Relaxed structures: BaCu2SnS4

In BaCu2SnS4, one S atom in 12 (site 1 of 2) was replaced by As, Se or Br. All runs used one cell of 24 atoms, in which the atoms and the lattice relaxed.

BaCu2SnS4 (P3121), relaxed in r2SCAN:
{"group": "P3_121", "cell": {"a": 6.39, "c": 15.714}, "sites": [["Ba", "3a", 0, 0.4262, "2/3"], ["Cu", "6c", 0.0637, 0.432, 0.4213], ["S", "6c", 0.0598, 0.558, 0.0469], ["S", "6c", 0.1125, 0.7653, 0.502], ["Sn", "3b", 0, 0.2944, "1/6"]]}

BaCu2SnS4 (P3121), relaxed in PBEsol:
{"group": "P3_121", "cell": {"a": 6.324, "c": 15.535}, "sites": [["Ba", "3a", 0, 0.4292, "2/3"], ["Cu", "6c", 0.0618, 0.4352, 0.4211], ["S", "6c", 0.0607, 0.5649, 0.0456], ["S", "6c", 0.1162, 0.7662, 0.5024], ["Sn", "3b", 0, 0.2967, "1/6"]]}

BaCu2SnS4 (P3121), relaxed in r2SCAN+D3(BJ):
{"group": "P3_121", "cell": {"a": 6.35, "c": 15.625}, "sites": [["Ba", "3a", 0, 0.4276, "2/3"], ["Cu", "6c", 0.0638, 0.4305, 0.4213], ["S", "6c", 0.0579, 0.5585, 0.0467], ["S", "6c", 0.1134, 0.766, 0.5018], ["Sn", "3b", 0, 0.2946, "1/6"]]}

As substituting for S (site 1 of 2) in BaCu2SnS4 (P3121), 1 in 12, relaxed in r2SCAN:
24
Lattice="6.3992 0.0044 0.0205 -3.1957 5.5436 -0.0145 0.0499 -0.012 15.8268" pbc="T T T"
As -1.475 3.211 0.661
Cu -0.6 5.248 1.458
Sn 5.446 1.651 2.615
S 1.499 1.316 2.682
S 1.379 4.896 2.69
Cu 2.297 3.141 3.886
S 4.467 2.711 4.603
Ba -0.438 5.52 5.28
S 1.26 2.778 6.039
Cu -0.935 2.378 6.688
S 4.569 0.604 7.91
Sn 2.297 3.897 7.92
S -1.691 4.229 7.952
Cu 2.595 0.336 9.173
S 1.83 2.433 9.802
Ba 5.064 2.35 10.548
S 0.212 5.2 11.288
Cu 1.64 3.486 11.911
S 3.601 3.601 13.124
S 0.434 1.897 13.163
Sn -1.279 5.507 13.183
Cu 4.878 2.049 14.431
S 3.409 0.374 15.092
Ba 1.808 3.16 15.814

As substituting for S (site 1 of 2) in BaCu2SnS4 (P3121), 1 in 12, relaxed in PBEsol:
24
Lattice="6.3358 0.0059 0.0246 -3.1628 5.4831 -0.012 0.0604 0.0009 15.6368" pbc="T T T"
As -1.483 3.23 0.624
Cu -0.551 5.228 1.442
Sn 5.386 1.659 2.578
S 1.505 1.309 2.651
S 1.377 4.83 2.66
Cu 2.255 3.105 3.865
S 4.406 2.719 4.57
Ba -0.403 5.464 5.215
S 1.231 2.72 5.949
Cu -0.938 2.374 6.609
S 4.523 0.623 7.811
Sn 2.277 3.847 7.828
S -1.644 4.193 7.864
Cu 2.6 0.326 9.071
S 1.802 2.374 9.706
Ba 5.011 2.344 10.431
S 0.252 5.144 11.141
Cu 1.623 3.428 11.763
S 0.43 1.896 13.021
S 3.548 3.55 12.969
Sn -1.242 5.442 13.044
Cu 4.827 2.054 14.231
S 3.429 0.391 14.948
Ba 1.784 3.116 15.633

As substituting for S (site 1 of 2) in BaCu2SnS4 (P3121), 1 in 12, relaxed in r2SCAN+D3(BJ):
24
Lattice="6.3581 0.0067 0.0237 -3.1732 5.5081 -0.0157 0.0579 -0.0109 15.7324" pbc="T T T"
As -1.48 3.198 0.654
Cu -0.594 5.218 1.446
Sn 5.415 1.646 2.599
S 1.497 1.308 2.67
S 1.379 4.864 2.671
Cu 2.295 3.132 3.865
S 4.45 2.708 4.581
Ba -0.42 5.485 5.248
S 1.264 2.75 5.999
Cu -0.915 2.355 6.649
S 4.545 0.607 7.868
Sn 2.288 3.872 7.873
S -1.669 4.206 7.902
Cu 2.572 0.336 9.122
S 1.809 2.417 9.746
Ba 5.032 2.343 10.49
S 0.223 5.178 11.22
Cu 1.638 3.475 11.839
S 0.432 1.887 13.083
S 3.575 3.579 13.053
Sn -1.264 5.47 13.108
Cu 4.856 2.03 14.344
S 3.404 0.363 15.008
Ba 1.796 3.13 15.722

Se substituting for S (site 1 of 2) in BaCu2SnS4 (P3121), 1 in 12, relaxed in r2SCAN:
24
Lattice="6.4133 0.0151 0.0183 -3.1935 5.5487 -0.0072 0.0451 0.0056 15.7836" pbc="T T T"
Se -1.447 3.14 0.735
Cu -0.546 5.311 1.422
S 1.516 1.346 2.643
Sn -0.904 1.612 2.688
S 1.402 4.928 2.682
Cu 2.272 3.165 3.921
S 4.466 2.761 4.583
Ba -0.434 5.546 5.273
S 1.259 2.792 6.032
Cu -0.942 2.399 6.677
S 4.57 0.629 7.877
Sn 2.302 3.926 7.907
S -1.699 4.252 7.932
Cu 2.594 0.355 9.142
S 1.836 2.456 9.781
Ba 5.076 2.373 10.522
S 0.212 5.219 11.257
Cu 1.644 3.508 11.891
S 3.614 3.642 13.103
Sn -1.287 5.539 13.138
S 0.425 1.924 13.15
Cu 4.829 2.021 14.288
S 3.415 0.356 15.024
Ba 1.834 3.186 15.753

Se substituting for S (site 1 of 2) in BaCu2SnS4 (P3121), 1 in 12, relaxed in PBEsol:
24
Lattice="6.349 0.0152 0.0195 -3.1613 5.4923 -0.0068 0.0482 0.0084 15.5944" pbc="T T T"
Se -1.453 3.148 0.706
Cu -0.513 5.268 1.403
S 1.522 1.333 2.604
Sn -0.902 1.607 2.652
S 1.386 4.856 2.656
Cu 2.234 3.119 3.88
S 4.4 2.766 4.548
Ba -0.409 5.49 5.208
S 1.223 2.733 5.941
Cu -0.95 2.395 6.597
S 4.519 0.644 7.775
Sn 2.275 3.876 7.813
S -1.659 4.216 7.844
Cu 2.595 0.345 9.036
S 1.804 2.396 9.684
Ba 5.018 2.365 10.398
S 0.249 5.162 11.104
Cu 1.623 3.449 11.747
S 3.563 3.591 12.941
S 0.411 1.919 12.998
Sn -1.257 5.48 12.986
Cu 4.782 2.03 14.125
S 3.425 0.36 14.868
Ba 1.805 3.136 15.562

Se substituting for S (site 1 of 2) in BaCu2SnS4 (P3121), 1 in 12, relaxed in r2SCAN+D3(BJ):
24
Lattice="6.3738 0.0159 0.0191 -3.1731 5.5129 -0.0076 0.0471 0.0055 15.6855" pbc="T T T"
Se -1.453 3.124 0.728
Cu -0.546 5.274 1.412
S 1.512 1.335 2.629
Sn -0.897 1.603 2.67
S 1.398 4.891 2.661
Cu 2.265 3.153 3.898
S 4.444 2.756 4.559
Ba -0.422 5.51 5.239
S 1.257 2.762 5.991
Cu -0.928 2.376 6.636
S 4.543 0.63 7.83
Sn 2.289 3.901 7.857
S -1.683 4.228 7.88
Cu 2.569 0.355 9.086
S 1.813 2.439 9.724
Ba 5.043 2.364 10.457
S 0.22 5.195 11.184
Cu 1.639 3.495 11.817
S 3.589 3.618 13.026
S 0.42 1.913 13.065
Sn -1.276 5.503 13.057
Cu 4.805 2.003 14.203
S 3.405 0.344 14.935
Ba 1.818 3.156 15.654

Br substituting for S (site 1 of 2) in BaCu2SnS4 (P3121), 1 in 12, spin-polarized, relaxed in r2SCAN:
24
Lattice="6.3597 0.0419 -0.0056 -3.1435 5.6695 -0.0695 -0.0139 -0.2064 15.7683" pbc="T T T"
Ba 1.797 3.284 -0.014
Br -1.463 3.736 0.576
Cu 2.991 0.149 1.443
Sn 5.29 1.436 2.52
S 1.458 1.327 2.6
S 1.416 4.756 2.795
Cu 2.237 2.976 3.99
S 4.424 2.614 4.532
Ba -0.53 5.465 5.167
S 1.187 2.683 6.051
Cu -1.013 2.267 6.666
S 4.461 0.485 7.832
Sn 2.228 3.883 7.869
S -1.721 4.172 7.905
Cu 2.514 0.224 9.133
S 1.789 2.373 9.737
Ba 4.992 2.309 10.44
S 0.184 5.218 11.188
Cu 1.58 3.473 11.804
S 3.537 3.679 13.013
S 0.442 1.867 13.114
Sn 1.877 -0.13 13.181
Cu 4.717 1.967 13.982
S 3.544 0.325 14.974

Br substituting for S (site 1 of 2) in BaCu2SnS4 (P3121), 1 in 12, spin-polarized, relaxed in PBEsol (doubtful):
24
Lattice="6.294 0.0482 -0.0166 -3.1049 5.6117 -0.0692 -0.0414 -0.2212 15.5543" pbc="T T T"
Ba 1.831 3.24 0.002
Br -1.37 3.692 0.555
Cu 2.984 0.178 1.383
S 1.419 1.259 2.55
Sn 5.183 1.449 2.452
S 1.396 4.695 2.756
Cu 2.139 2.902 3.923
S 4.316 2.637 4.468
Ba -0.518 5.397 5.089
S 1.119 2.603 5.947
Cu -1.05 2.251 6.569
S 4.381 0.501 7.697
Sn 2.18 3.83 7.747
S -1.699 4.124 7.804
Cu 2.488 0.209 9.001
S 1.739 2.307 9.612
Ba 4.911 2.293 10.301
S 0.206 5.155 11.003
Cu 1.545 3.41 11.632
S 3.468 3.635 12.836
Sn 1.861 -0.137 13.004
S 0.427 1.87 12.952
Cu 4.674 2 13.838
S 3.562 0.311 14.779

Br substituting for S (site 1 of 2) in BaCu2SnS4 (P3121), 1 in 12, spin-polarized, relaxed in r2SCAN+D3(BJ):
24
Lattice="6.3223 0.0429 -0.0016 -3.1239 5.6307 -0.0735 -0.0042 -0.212 15.6649" pbc="T T T"
Ba 1.775 3.246 -0.011
Br -1.474 3.718 0.568
Cu 2.982 0.145 1.433
Sn 5.267 1.426 2.486
S 1.455 1.309 2.589
S 1.417 4.716 2.774
Cu 2.239 2.959 3.968
S 4.416 2.603 4.493
Ba -0.52 5.423 5.13
S 1.193 2.646 6.01
Cu -0.995 2.236 6.617
S 4.438 0.486 7.782
Sn 2.22 3.855 7.818
S -1.701 4.141 7.847
Cu 2.488 0.22 9.072
S 1.77 2.351 9.676
Ba 4.962 2.293 10.378
S 0.194 5.19 11.109
Cu 1.579 3.457 11.726
S 3.514 3.655 12.935
S 0.442 1.855 13.027
Sn 1.873 -0.133 13.101
Cu 4.698 1.957 13.909
S 3.547 0.302 14.88
